Relaxed structures: TaSe2

A uniaxial stress strained TaSe2 along [11-20]. Positive strain is tensile. The atoms and the rest of the lattice relaxed, so that the only stress is the imposed one.

TaSe2 (P-3m1), relaxed in r2SCAN+D3(BJ) (our DFT code):
{"group": "P-3m1", "cell": {"a": 3.482, "c": 6.279}, "sites": [["Se", "2d", "1/3", "2/3", 0.2601], ["Ta", "1a", 0, 0, 0]]}

TaSe2 (P-3m1), relaxed in BEEF-vdW (VASP):
{"group": "P-3m1", "cell": {"a": 3.506, "c": 6.675}, "sites": [["Se", "2d", "1/3", "2/3", 0.2491], ["Ta", "1a", 0, 0, 0]]}

TaSe2 (P-3m1), -1.6% uniaxial strain along [11-20], relaxed in r2SCAN+D3(BJ) (our DFT code):
{"group": "C2/m", "cell": {"a": 6.05, "b": 3.426, "c": 6.299, "beta": 90.45}, "sites": [["Se", "4i", 0.1666, 0.5, 0.7392], ["Ta", "2a", 0, 0, 0]]}

TaSe2 (P-3m1), -1.6% uniaxial strain along [11-20], relaxed in rVV10 (our DFT code):
{"group": "C2/m", "cell": {"a": 6.13, "b": 3.473, "c": 6.355, "beta": 90.43}, "sites": [["Se", "4i", 0.1667, 0.5, 0.7358], ["Ta", "2a", 0, 0, 0]]}

TaSe2 (P-3m1), -1.6% uniaxial strain along [11-20], relaxed in BEEF-vdW (VASP):
{"group": "C2/m", "cell": {"a": 6.088, "b": 3.449, "c": 6.676, "beta": 90.44}, "sites": [["Se", "4i", 0.1666, 0.5, 0.7494], ["Ta", "2a", 0, 0, 0]]}

TaSe2 (P-3m1), -1.6% uniaxial strain along [11-20], relaxed in HSE06+D3(BJ) (our DFT code):
{"group": "C2/m", "cell": {"a": 5.917, "b": 3.354, "c": 6.043, "beta": 90.41}, "sites": [["Se", "4i", 0.1667, 0.5, 0.7249], ["Ta", "2a", 0, 0, 0]]}

TaSe2 (P-3m1), -1.6% uniaxial strain along [11-20], relaxed in rev-vdW-DF2 (CP2K):
{"group": "C2/m", "cell": {"a": 6.062, "b": 3.434, "c": 6.338, "beta": 90.45}, "sites": [["Se", "4i", 0.1666, 0.5, 0.7369], ["Ta", "2a", 0, 0, 0]]}

TaSe2 (P-3m1), -0.8% uniaxial strain along [11-20], relaxed in r2SCAN+D3(BJ) (our DFT code):
{"group": "C2/m", "cell": {"a": 6.041, "b": 3.454, "c": 6.289, "beta": 90.24}, "sites": [["Se", "4i", 0.1665, 0.5, 0.7395], ["Ta", "2a", 0, 0, 0]]}

TaSe2 (P-3m1), -0.8% uniaxial strain along [11-20], relaxed in rVV10 (our DFT code):
{"group": "C2/m", "cell": {"a": 6.121, "b": 3.501, "c": 6.341, "beta": 90.22}, "sites": [["Se", "4i", 0.1666, 0.5, 0.7361], ["Ta", "2a", 0, 0, 0]]}

TaSe2 (P-3m1), -0.8% uniaxial strain along [11-20], relaxed in BEEF-vdW (VASP):
{"group": "C2/m", "cell": {"a": 6.08, "b": 3.477, "c": 6.674, "beta": 90.25}, "sites": [["Se", "4i", 0.1665, 0.5, 0.7501], ["Ta", "2a", 0, 0, 0]]}

TaSe2 (P-3m1), -0.8% uniaxial strain along [11-20], relaxed in HSE06+D3(BJ) (our DFT code):
{"group": "C2/m", "cell": {"a": 5.909, "b": 3.381, "c": 6.03, "beta": 90.18}, "sites": [["Se", "4i", 0.1668, 0.5, 0.7252], ["Ta", "2a", 0, 0, 0]]}

TaSe2 (P-3m1), -0.8% uniaxial strain along [11-20], relaxed in rev-vdW-DF2 (CP2K):
{"group": "C2/m", "cell": {"a": 6.053, "b": 3.462, "c": 6.325, "beta": 90.23}, "sites": [["Se", "4i", 0.1666, 0.5, 0.7372], ["Ta", "2a", 0, 0, 0]]}

TaSe2 (P-3m1), +0.8% uniaxial strain along [11-20], relaxed in r2SCAN+D3(BJ) (our DFT code):
{"group": "C2/m", "cell": {"a": 6.022, "b": 3.51, "c": 6.269, "beta": 90.23}, "sites": [["Se", "4i", 0.1667, 0.5, 0.2598], ["Ta", "2a", 0, 0, 0]]}

TaSe2 (P-3m1), +0.8% uniaxial strain along [11-20], relaxed in rVV10 (our DFT code):
{"group": "C2/m", "cell": {"a": 6.104, "b": 3.557, "c": 6.315, "beta": 90.22}, "sites": [["Se", "4i", 0.1667, 0.5, 0.2634], ["Ta", "2a", 0, 0, 0]]}

TaSe2 (P-3m1), +0.8% uniaxial strain along [11-20], relaxed in BEEF-vdW (VASP):
{"group": "C2/m", "cell": {"a": 6.064, "b": 3.534, "c": 6.677, "beta": 90.22}, "sites": [["Se", "4i", 0.1667, 0.5, 0.2483], ["Ta", "2a", 0, 0, 0]]}

TaSe2 (P-3m1), +0.8% uniaxial strain along [11-20], relaxed in HSE06+D3(BJ) (our DFT code):
{"group": "C2/m", "cell": {"a": 5.895, "b": 3.436, "c": 6.013, "beta": 90.21}, "sites": [["Se", "4i", 0.1667, 0.5, 0.274], ["Ta", "2a", 0, 0, 0]]}

TaSe2 (P-3m1), +0.8% uniaxial strain along [11-20], relaxed in rev-vdW-DF2 (CP2K):
{"group": "C2/m", "cell": {"a": 6.036, "b": 3.518, "c": 6.299, "beta": 90.22}, "sites": [["Se", "4i", 0.1667, 0.5, 0.2623], ["Ta", "2a", 0, 0, 0]]}

TaSe2 (P-3m1), +1.6% uniaxial strain along [11-20], relaxed in r2SCAN+D3(BJ) (our DFT code):
{"group": "C2/m", "cell": {"a": 6.013, "b": 3.538, "c": 6.258, "beta": 90.45}, "sites": [["Se", "4i", 0.1667, 0.5, 0.2594], ["Ta", "2a", 0, 0, 0]]}

TaSe2 (P-3m1), +1.6% uniaxial strain along [11-20], relaxed in rVV10 (our DFT code):
{"group": "C2/m", "cell": {"a": 6.096, "b": 3.586, "c": 6.303, "beta": 90.45}, "sites": [["Se", "4i", 0.1667, 0.5, 0.2631], ["Ta", "2a", 0, 0, 0]]}

TaSe2 (P-3m1), +1.6% uniaxial strain along [11-20], relaxed in rev-vdW-DF2 (VASP):
{"group": "C2/m", "cell": {"a": 5.991, "b": 3.523, "c": 6.249, "beta": 90.43}, "sites": [["Se", "4i", 0.1666, 0.5, 0.2652], ["Ta", "2a", 0, 0, 0]]}

TaSe2 (P-3m1), +1.6% uniaxial strain along [11-20], relaxed in BEEF-vdW (VASP):
{"group": "C2/m", "cell": {"a": 6.056, "b": 3.562, "c": 6.679, "beta": 90.44}, "sites": [["Se", "4i", 0.1667, 0.5, 0.2474], ["Ta", "2a", 0, 0, 0]]}

TaSe2 (P-3m1), +1.6% uniaxial strain along [11-20], relaxed in r2SCAN+rVV10 (VASP):
{"group": "C2/m", "cell": {"a": 6.028, "b": 3.547, "c": 6.29, "beta": 90.44}, "sites": [["Se", "4i", 0.1667, 0.5, 0.2586], ["Ta", "2a", 0, 0, 0]]}

TaSe2 (P-3m1), +1.6% uniaxial strain along [11-20], relaxed in HSE06+D3(BJ) (our DFT code):
{"group": "C2/m", "cell": {"a": 5.887, "b": 3.463, "c": 6.002, "beta": 90.41}, "sites": [["Se", "4i", 0.1667, 0.5, 0.2737], ["Ta", "2a", 0, 0, 0]]}

TaSe2 (P-3m1), +1.6% uniaxial strain along [11-20], other dimensions held, relaxed in r2SCAN+D3(BJ) (our DFT code):
{"group": "C2/m", "cell": {"a": 6.031, "b": 3.538, "c": 6.279, "beta": 90.0}, "sites": [["Se", "4i", 0.165, 0.5, 0.7417], ["Ta", "2a", 0, 0, 0]]}

TaSe2 (P-3m1), +1.6% uniaxial strain along [11-20], other dimensions held, relaxed in rVV10 (our DFT code):
{"group": "C2/m", "cell": {"a": 6.113, "b": 3.586, "c": 6.328, "beta": 90.0}, "sites": [["Se", "4i", 0.165, 0.5, 0.7382], ["Ta", "2a", 0, 0, 0]]}

TaSe2 (P-3m1), +1.6% uniaxial strain along [11-20], other dimensions held, relaxed in BEEF-vdW (VASP):
{"group": "C2/m", "cell": {"a": 6.072, "b": 3.562, "c": 6.675, "beta": 90.0}, "sites": [["Se", "4i", 0.165, 0.5, 0.7528], ["Ta", "2a", 0, 0, 0]]}

TaSe2 (P-3m1), +1.6% uniaxial strain along [11-20], other dimensions held, relaxed in HSE06+D3(BJ) (our DFT code):
{"group": "C2/m", "cell": {"a": 5.903, "b": 3.463, "c": 6.022, "beta": 90.0}, "sites": [["Se", "4i", 0.1652, 0.5, 0.7274], ["Ta", "2a", 0, 0, 0]]}

TaSe2 (P-3m1), +1.6% uniaxial strain along [11-20], other dimensions held, relaxed in rev-vdW-DF2 (CP2K):
{"group": "C2/m", "cell": {"a": 6.044, "b": 3.545, "c": 6.31, "beta": 90.0}, "sites": [["Se", "4i", 0.165, 0.5, 0.7392], ["Ta", "2a", 0, 0, 0]]}
